Relaxed structures: PtNiCuAl3

Films of PtNiCuAl3 with (110) faces were cut to different thicknesses. Each has the bulk's composition, and bare surfaces. The in-plane lattice was held at the bulk's, and all atoms relaxed.

The (110) surface of PtNiCuAl3 (P4mm), 4.2 Å film, relaxed in r2SCAN (VASP):
12
Lattice="8.7592 0 0 0 4.2238 0 0 0 15.1112" pbc="T T F"
Al 1.504 0 6.483
Al 4.319 0 6.542
Al 7.328 0 6.46
Cu 5.832 2.112 6.498
Pt 8.755 2.112 6.48
Ni 2.919 2.112 6.628
Ni 2.919 0 8.483
Cu 5.832 0 8.613
Pt 8.755 0 8.631
Al 1.504 2.112 8.628
Al 4.319 2.112 8.569
Al 7.328 2.112 8.651

The (110) surface of PtNiCuAl3 (P4mm), 4.2 Å film, relaxed in PBEsol (GPAW):
12
Lattice="8.7732 0 0 0 4.226 0 0 0 15.1112" pbc="T T F"
Al 7.332 0 6.437
Al 1.51 0 6.455
Al 4.328 0 6.527
Pt 0.001 2.113 6.5
Cu 5.844 2.113 6.501
Ni 2.917 2.113 6.639
Ni 2.917 0 8.473
Pt 0.001 0 8.611
Cu 5.844 0 8.611
Al 4.328 2.113 8.584
Al 1.51 2.113 8.656
Al 7.332 2.113 8.674

The (110) surface of PtNiCuAl3 (P4mm), 6.3 Å film, relaxed in r2SCAN (VASP):
18
Lattice="8.7592 0 0 0 4.2238 0 0 0 17.2224" pbc="T T F"
Al 1.54 0 6.405
Al 7.302 0 6.362
Al 4.309 0 6.542
Cu 5.804 2.112 6.524
Pt 0.012 2.112 6.561
Ni 2.93 2.112 6.667
Pt 0 0 8.611
Ni 2.887 0 8.611
Cu 5.868 0 8.611
Al 1.537 2.112 8.611
Al 4.34 2.112 8.611
Al 7.266 2.112 8.611
Ni 2.93 2.112 10.555
Al 4.309 0 10.68
Pt 0.012 2.112 10.662
Cu 5.804 2.112 10.699
Al 1.54 0 10.817
Al 7.302 0 10.86

The (110) surface of PtNiCuAl3 (P4mm), 6.3 Å film, relaxed in PBEsol (GPAW):
18
Lattice="8.7732 0 0 0 4.226 0 0 0 17.2224" pbc="T T F"
Al 1.546 0 6.4
Al 7.309 0 6.351
Al 4.317 0 6.524
Cu 5.809 2.113 6.511
Pt 0.015 2.113 6.568
Ni 2.937 2.113 6.665
Ni 2.9 0 8.611
Cu 5.871 0 8.611
Pt 8.771 0 8.611
Al 1.545 2.113 8.611
Al 4.35 2.113 8.611
Al 7.268 2.113 8.611
Ni 2.937 2.113 10.557
Al 4.317 0 10.698
Pt 0.015 2.113 10.655
Cu 5.809 2.113 10.711
Al 1.546 0 10.822
Al 7.309 0 10.871

The (110) surface of PtNiCuAl3 (P4mm), 8.4 Å film, relaxed in r2SCAN (VASP):
24
Lattice="8.7592 0 0 0 4.2238 0 0 0 19.3336" pbc="T T F"
Al 1.547 0 6.432
Al 7.288 0 6.386
Al 4.321 0 6.506
Cu 5.762 2.112 6.485
Pt 0.027 2.112 6.552
Ni 2.96 2.112 6.647
Al 7.242 2.112 8.537
Ni 2.935 0 8.649
Al 1.57 2.112 8.581
Al 4.33 2.112 8.602
Pt 0.006 0 8.66
Cu 5.808 0 8.66
Al 4.33 0 10.731
Pt 0.006 2.112 10.674
Ni 2.935 2.112 10.685
Cu 5.808 2.112 10.673
Al 1.57 0 10.752
Al 7.242 0 10.796
Ni 2.96 0 12.686
Pt 0.027 0 12.781
Cu 5.762 0 12.848
Al 4.321 2.112 12.828
Al 1.547 2.112 12.902
Al 7.288 2.112 12.948

The (110) surface of PtNiCuAl3 (P4mm), 8.4 Å film, relaxed in PBEsol (GPAW):
24
Lattice="8.7732 0 0 0 4.226 0 0 0 19.3336" pbc="T T F"
Al 1.551 0 6.416
Al 7.303 0 6.365
Al 4.323 0 6.482
Cu 5.771 2.113 6.485
Pt 0.029 2.113 6.555
Ni 2.965 2.113 6.646
Al 7.25 2.113 8.543
Ni 2.943 0 8.64
Cu 5.815 0 8.638
Al 1.575 2.113 8.588
Al 4.337 2.113 8.607
Pt 0.006 0 8.657
Al 1.575 0 10.746
Al 4.337 0 10.727
Pt 0.006 2.113 10.677
Ni 2.943 2.113 10.694
Cu 5.815 2.113 10.696
Al 7.25 0 10.79
Ni 2.965 0 12.688
Pt 0.029 0 12.779
Cu 5.771 0 12.848
Al 1.551 2.113 12.918
Al 4.323 2.113 12.851
Al 7.303 2.113 12.968
